Relaxed structures: WP2

Shear strain was applied to WP2 between [010] and [001]. The strain is the decrease of the right angle between them, in hundredths of a radian. Only the atoms relaxed in the strained cells.

WP2 (C2/m), +1.5% shear strain between [010] and [001], relaxed in r2SCAN:
{"group": "P-1", "cell": {"a": 3.19, "b": 4.52, "c": 6.72, "alpha": 90.23, "beta": 103.02, "gamma": 110.24}, "sites": [["P", "2i", 0.1123, 0.2517, 0.9748], ["P", "2i", 0.2008, 0.7992, 0.5994], ["W", "2i", 0.4492, 0.6093, 0.2933]]}

WP2 (C2/m), +1.5% shear strain between [010] and [001], relaxed in PBEsol:
{"group": "P-1", "cell": {"a": 3.147, "b": 4.501, "c": 6.697, "alpha": 90.37, "beta": 102.88, "gamma": 110.05}, "sites": [["P", "2i", 0.1129, 0.2525, 0.9754], ["P", "2i", 0.203, 0.8031, 0.6008], ["W", "2i", 0.4494, 0.609, 0.2938]]}

WP2 (C2/m), +3% shear strain between [010] and [001], relaxed in r2SCAN:
{"group": "P-1", "cell": {"a": 3.19, "b": 4.51, "c": 6.701, "alpha": 90.56, "beta": 102.35, "gamma": 109.87}, "sites": [["P", "2i", 0.1114, 0.2517, 0.9747], ["P", "2i", 0.2031, 0.7994, 0.6001], ["W", "2i", 0.4468, 0.6092, 0.2932]]}

WP2 (C2/m), +3% shear strain between [010] and [001], relaxed in PBEsol:
{"group": "P-1", "cell": {"a": 3.148, "b": 4.49, "c": 6.678, "alpha": 90.71, "beta": 102.21, "gamma": 109.68}, "sites": [["P", "2i", 0.1119, 0.2525, 0.9753], ["P", "2i", 0.2046, 0.8032, 0.6015], ["W", "2i", 0.4472, 0.6089, 0.2937]]}

WP2 (C2/m), +4.5% shear strain between [010] and [001], relaxed in r2SCAN:
{"group": "P-1", "cell": {"a": 3.19, "b": 4.499, "c": 6.682, "alpha": 90.9, "beta": 101.67, "gamma": 109.5}, "sites": [["P", "2i", 0.1104, 0.2516, 0.9746], ["P", "2i", 0.2063, 0.7996, 0.6014], ["W", "2i", 0.444, 0.6089, 0.2929]]}
